Computed properties of Fe5Co3Ni2 (C2/m)

The starting structure is that of CoFe (Pm-3m), with 2/5 of the Co replaced by Ni in one ordered arrangement.

r2SCAN: meta-GGA DFT (VASP), gave the structure
PBEsol: plane-wave DFT (VASP), relaxed for itself
MACE-MPA-0: machine-learned potential, relaxed for itself

Computing times, on virtual CPUs of a shared Intel Xeon server
Method | k-points | One run
r2SCAN (VASP) | 8×8×7 | not given
PBEsol (VASP) | 8×8×7 | not given
SCAN+rVV10 (VASP) | 8×8×7 | not given
MACE-MPA-0 | n/a | under 1 s on 1 CPU
PBEsol+DMFT (w2dynamics) | 10×8×10 | 30 min on 16 CPUs
One run is the wall time to compute the 10-atom cell from scratch, at fixed geometry with those k-points, plus any analysis of its bands, orbitals and charges, which differs between methods. DMFT's k-points and times are for primitive cells, which can have fewer atoms, and one run covers its bands and all the iterations of its loop.

r2SCAN tends to overstate a metal's moments. The density of states is a broadened average over interpolated bands, and can be 20% or more from the value at the Fermi level itself. The spins were started parallel, and another order may lie lower.

The crystal is monoclinic, C2/m (No. 12), with a = 11.784 Å, b = 4.053 Å, c = 4.916 Å, β = 103.6°. Its sites are Fe 4i (0.2986, 0, 0.223), 4i (0.1012, 0, 0.400), 2b (0, 1/2, 0); Co 2d (0, 1/2, 1/2), 4i (0.1011, 0, 0.896); Ni 4i (0.6939, 0, 0.263).

At 0 K, MACE-MPA-0 finds no imaginary vibration in a supercell of 80 atoms.

Property | Method and value
Formation energy (eV/atom) | r2SCAN gives −0.124, PBEsol gives 0.025, MACE-MPA-0 gives −0.004
Spin moment per atom (μB) | r2SCAN gives 2.18, PBEsol gives 1.99
Volume per atom (Å³) | r2SCAN gives 11.41, PBEsol gives 10.96, MACE-MPA-0 gives 11.69
Bulk modulus (GPa) | MACE-MPA-0 gives 189
Density of states within 0.4 eV of E_F (states/eV per atom) | r2SCAN gives 0.67, PBEsol gives 0.92

It has no band gap in r2SCAN, and the states at the Fermi level are mainly Fe d and Ni d. Dynamical mean-field theory (PBEsol+DMFT in w2dynamics; U = 7.3 eV and J = 0.88 eV on Co d; U = 6.6 eV and J = 0.82 eV on Fe d; U = 8.5 eV and J = 0.93 eV on Ni d) describes the paramagnet at 600 K. Such results depend on U and J. The paramagnet is a bad metal, in which d electrons of Fe scatter too strongly to form quasiparticles, so it has no mass enhancement. It has unscreened d moments of up to 2.4 μB.

A sample of this composition has been made, with a cell that fits Im-3m (Raanaei et al. (n.d.)).